Relaxed structures: SrZrSi2O7

Biaxial strain was applied to SrZrSi2O7 in the (001) plane. Positive strain is tensile. Indices refer to the conventional cell of the ordered crystal (C2). The atoms and the rest of the lattice relaxed, so that the only stress is the imposed one.

SrZrSi2O7 (C2), relaxed in r2SCAN+D3(BJ):
{"group": "C2", "cell": {"a": 7.022, "b": 8.719, "c": 4.672, "beta": 99.98}, "sites": [["O", "2b", 0, 0.2088, 0.5], ["O", "4c", 0.1365, 0.7778, 0.2753], ["O", "4c", 0.1766, 0.4327, 0.2461], ["O", "4c", 0.2221, 0.6394, 0.7779], ["Si", "4c", 0.2101, 0.2724, 0.4269], ["Sr", "2a", 0, 0.9975, 0], ["Zr", "2a", 0, 0.5955, 0]]}

SrZrSi2O7 (C2), -1% biaxial strain in the (001) plane, relaxed in r2SCAN:
{"group": "C2", "cell": {"a": 6.964, "b": 8.671, "c": 4.729, "beta": 99.84}, "sites": [["O", "2b", 0, 0.2086, 0.5], ["O", "4c", 0.1367, 0.7781, 0.2752], ["O", "4c", 0.1781, 0.4328, 0.2462], ["O", "4c", 0.2207, 0.6389, 0.7753], ["Si", "4c", 0.2115, 0.2725, 0.4282], ["Sr", "2a", 0, 0.9981, 0], ["Zr", "2a", 0, 0.5949, 0]]}

SrZrSi2O7 (C2), -1% biaxial strain in the (001) plane, relaxed in PBEsol:
{"group": "C2", "cell": {"a": 6.946, "b": 8.659, "c": 4.73, "beta": 99.96}, "sites": [["O", "2b", 0, 0.2085, 0.5], ["O", "4c", 0.1339, 0.7782, 0.2743], ["O", "4c", 0.1795, 0.434, 0.2444], ["O", "4c", 0.2212, 0.6377, 0.777], ["Si", "4c", 0.2126, 0.2728, 0.4277], ["Sr", "2a", 0, 0.9976, 0], ["Zr", "2a", 0, 0.5948, 0]]}

SrZrSi2O7 (C2), +1% biaxial strain in the (001) plane, relaxed in r2SCAN:
{"group": "C2", "cell": {"a": 7.105, "b": 8.846, "c": 4.639, "beta": 100.37}, "sites": [["O", "2b", 0, 0.2099, 0.5], ["O", "4c", 0.1359, 0.7762, 0.2787], ["O", "4c", 0.1736, 0.4323, 0.2463], ["O", "4c", 0.2254, 0.6416, 0.7852], ["Si", "4c", 0.2076, 0.2723, 0.4232], ["Sr", "2a", 0, 0.9947, 0], ["Zr", "2a", 0, 0.5968, 0]]}

SrZrSi2O7 (C2), +1% biaxial strain in the (001) plane, relaxed in PBEsol:
{"group": "C2", "cell": {"a": 7.087, "b": 8.834, "c": 4.639, "beta": 100.49}, "sites": [["O", "2b", 0, 0.2096, 0.5], ["O", "4c", 0.1333, 0.7763, 0.2777], ["O", "4c", 0.1747, 0.4334, 0.2445], ["O", "4c", 0.2257, 0.6405, 0.7868], ["Si", "4c", 0.2086, 0.2725, 0.4227], ["Sr", "2a", 0, 0.9943, 0], ["Zr", "2a", 0, 0.5967, 0]]}

SrZrSi2O7 (C2), +2% biaxial strain in the (001) plane, relaxed in r2SCAN:
{"group": "C2", "cell": {"a": 7.175, "b": 8.934, "c": 4.594, "beta": 100.64}, "sites": [["O", "2b", 0, 0.2106, 0.5], ["O", "4c", 0.1356, 0.7754, 0.2801], ["O", "4c", 0.1715, 0.432, 0.2463], ["O", "4c", 0.2275, 0.6427, 0.7894], ["Si", "4c", 0.2059, 0.2722, 0.4208], ["Sr", "2a", 0, 0.9933, 0], ["Zr", "2a", 0, 0.5977, 0]]}

SrZrSi2O7 (C2), +2% biaxial strain in the (001) plane, relaxed in PBEsol:
{"group": "C2", "cell": {"a": 7.157, "b": 8.921, "c": 4.593, "beta": 100.75}, "sites": [["O", "2b", 0, 0.2101, 0.5], ["O", "4c", 0.1331, 0.7756, 0.2791], ["O", "4c", 0.1724, 0.433, 0.2445], ["O", "4c", 0.2277, 0.6417, 0.7911], ["Si", "4c", 0.2068, 0.2724, 0.4203], ["Sr", "2a", 0, 0.993, 0], ["Zr", "2a", 0, 0.5976, 0]]}

SrZrSi2O7 (C2), +2% biaxial strain in the (001) plane, relaxed in r2SCAN+D3(BJ):
{"group": "C2", "cell": {"a": 7.162, "b": 8.894, "c": 4.581, "beta": 100.52}, "sites": [["O", "2b", 0, 0.21, 0.5], ["O", "4c", 0.1357, 0.7761, 0.2787], ["O", "4c", 0.1721, 0.4321, 0.2462], ["O", "4c", 0.2267, 0.6419, 0.7875], ["Si", "4c", 0.2063, 0.2722, 0.4219], ["Sr", "2a", 0, 0.9943, 0], ["Zr", "2a", 0, 0.5974, 0]]}

SrZrSi2O7 (C2), +2% biaxial strain in the (001) plane, other dimensions held, relaxed in r2SCAN:
{"group": "C2", "cell": {"a": 7.175, "b": 8.934, "c": 4.687, "beta": 100.31}, "sites": [["O", "2b", 0, 0.2108, 0.5], ["O", "4c", 0.137, 0.7746, 0.283], ["O", "4c", 0.1706, 0.4319, 0.2467], ["O", "4c", 0.2269, 0.6438, 0.7894], ["Si", "4c", 0.2063, 0.2723, 0.4213], ["Sr", "2a", 0, 0.9927, 0], ["Zr", "2a", 0, 0.5976, 0]]}

SrZrSi2O7 (C2), +2% biaxial strain in the (001) plane, other dimensions held, relaxed in PBEsol:
{"group": "C2", "cell": {"a": 7.157, "b": 8.921, "c": 4.688, "beta": 100.42}, "sites": [["O", "2b", 0, 0.2105, 0.5], ["O", "4c", 0.1345, 0.7747, 0.282], ["O", "4c", 0.1714, 0.433, 0.2449], ["O", "4c", 0.2273, 0.6428, 0.7912], ["Si", "4c", 0.2072, 0.2725, 0.4208], ["Sr", "2a", 0, 0.9923, 0], ["Zr", "2a", 0, 0.5975, 0]]}
